Relaxed structures: WMo3N4

The amount of O in WMo3N4 was varied, by putting it in place of one N atom (next to 6 Mo) in cells of 32 and 8 atoms. In each cell the atoms and the lattice relaxed.

O substituting for N (next to 6 Mo) in WMo3N4 (P-3m1), 6.25% O, relaxed in LDA (VASP):
{"group": "P3m1", "cell": {"a": 5.641, "c": 11.342}, "sites": [["Mo", "1c", "2/3", "1/3", 0.2511], ["Mo", "1c", "2/3", "1/3", 0.5001], ["Mo", "1c", "2/3", "1/3", 0.7486], ["Mo", "3d", 0.1663, 0.3326, 0.7494], ["Mo", "3d", 0.1693, 0.3385, 0.2495], ["Mo", "3d", 0.171, 0.342, 0.5033], ["N", "1a", 0, 0, 0.1301], ["N", "1b", "1/3", "2/3", 0.6267], ["N", "1b", "1/3", "2/3", 0.8714], ["N", "3d", 0.001, 0.5005, 0.3713], ["N", "3d", 0.0011, 0.5005, 0.1269], ["N", "3d", 0.3333, 0.1666, 0.6285], ["N", "3d", 0.3334, 0.1667, 0.8711], ["O", "1a", 0, 0, 0.373], ["W", "1c", "2/3", "1/3", 0.9991], ["W", "3d", 0.166, 0.3321, 0.9999]]}

O substituting for N (next to 6 Mo) in WMo3N4 (P-3m1), 25% O, relaxed in LDA (VASP):
8
Lattice="1.3999 -2.4248 0 1.3999 2.4248 0 0 0 11.6346" pbc="T T T"
N 1.4 -0.808 1.418
Mo 0 0 2.783
O 1.4 -0.808 4.426
Mo 0 0 5.947
N 1.4 0.808 7.332
Mo 0 0 8.734
N 1.4 0.808 10.134
W 0 0 11.584
